Relaxed structures: HfFeIr2Co2Ga2

One point defect at a time was put into HfFeIr2Co2Ga2: Hf vacancy; Hf-on-Ir antisite. The perfect cell has 32 atoms. Its lattice was held, and the atoms relaxed.

A neutral Hf vacancy in HfFeIr2Co2Ga2 (P-4m2), 32-atom cell, spin-polarized, relaxed in PBEsol:
{"group": "I-4m2", "cell": {"a": 8.021, "c": 13.284}, "sites": [["Co", "8i", 0, 0.2472, 0.1354], ["Co", "8i", 0, 0.2475, 0.6377], ["Fe", "8h", 0.2482, 0.2518, 0.25], ["Ga", "2c", 0, 0.5, 0.25], ["Ga", "2d", 0, 0.5, 0.75], ["Ga", "4e", 0, 0, 0.2493], ["Ga", "8g", 0.2356, 0.2356, 0], ["Hf", "2b", 0, 0, 0.5], ["Hf", "4f", 0, 0.5, 0.5022], ["Ir", "8i", 0, 0.249, 0.8667], ["Ir", "8i", 0, 0.2505, 0.3698]]}

A neutral Hf-on-Ir antisite in HfFeIr2Co2Ga2 (P-4m2), 32-atom cell, spin-polarized, relaxed in PBEsol:
32
Lattice="0 8.0213 0 -8.0213 0 0 4.0106 4.0106 6.6418" pbc="T T T"
Hf -4.011 0.054 0.079
Hf -4.011 3.957 0.079
Ga -6.018 6.016 0.057
Ga -2.003 6.016 0.057
Co 0 6.016 1.691
Co -4.011 2.005 1.784
Ir -6.016 3.99 1.773
Ir -2.005 3.99 1.773
Co -4.011 6.016 1.799
Ir -6.016 8.042 1.773
Ir -2.005 8.042 1.773
Co 0 2.005 1.956
Ga 0 4.17 3.245
Ga 0 7.862 3.245
Fe -5.933 2.005 3.294
Fe -2.088 2.005 3.294
Ga -4.011 4.004 3.344
Fe -6.011 6.016 3.315
Fe -2.01 6.016 3.315
Ga -4.011 8.028 3.344
Co -1.96 4.006 4.819
Co 1.96 4.006 4.819
Co -1.96 8.026 4.819
Co 1.96 8.026 4.819
Hf 0 10.027 4.758
Ir -4.011 6.016 4.864
Ir 0 6.016 4.924
Ir -4.011 10.027 4.931
Hf -4.011 4.039 6.637
Ga -2.024 6.016 6.627
Ga 2.024 6.016 6.627
Hf -4.011 7.993 6.637
